Crystal record: Sn5Pb2Si3 (Imm2)

Sn5Pb2Si3 was modelled from Sn5Ge2Si3 (Imm2; itself made from Si by substitution) by replacing Ge by Pb.

The geometry is from r2SCAN (VASP, 520 eV cutoff) under symmetry constraints. Values from the machine-learned potential MACE-MPA-0 and vdW-DF2 (VASP) follow a separate relaxation.

Computing times, on virtual CPUs of a shared Intel Xeon server
Method | k-points | One run
r2SCAN (VASP) | 8×8×8 | 3.6 min on 12 CPUs
vdW-DF2 (VASP) | 8×8×8 | 2.5 min on 16 CPUs
HSE06 (VASP) | 8×8×8 | 6.6 h on 16 CPUs
MACE-MPA-0 | n/a | under 1 s on 1 CPU
One run is the wall time to compute the 10-atom cell from scratch, at fixed geometry with those k-points, plus any analysis of its bands, orbitals and charges, which differs between methods. HSE06 (VASP) takes its exact exchange from every second k-point along each axis.

vdW-DF2 is the second nonlocal van der Waals functional, made for molecules. The density of states is a broadened average over interpolated bands, and can be 20% or more from the value at the Fermi level itself.

The crystal is orthorhombic (Imm2). Its primitive cell in POSCAR format:
Sn5Pb2Si3
1.0
0 -4.4454 0
-4.3586 0 0
2.1793 -2.2227 -16.101
Si Pb Sn
3 2 5
Direct
0.4519 0.0481 0.0962
0.9165 0.0835 0.1671
0.4888 0.5112 0.0225
0.2514 0.2486 0.4972
0.3142 0.6858 0.3717
0.6405 0.8595 0.719
0.0877 0.9123 0.8246
0.6953 0.3047 0.6095
0.8707 0.6293 0.2585
0.0332 0.4668 0.9337

At 0 K, MACE-MPA-0 finds a vibration that is very soft or unstable. In r2SCAN it is unstable against its elements.

Property | Method and value
Formation energy (eV/atom) | r2SCAN gives 0.197, MACE-MPA-0 gives 0.173, vdW-DF2 gives 0.200
Volume per atom (Å³) | r2SCAN gives 31.20, MACE-MPA-0 gives 31.64, vdW-DF2 gives 35.43
Density of states at E_F (states/eV per atom) | r2SCAN gives 0.15, vdW-DF2 gives 0.21

It has no band gap in r2SCAN. It has none in HSE06 either.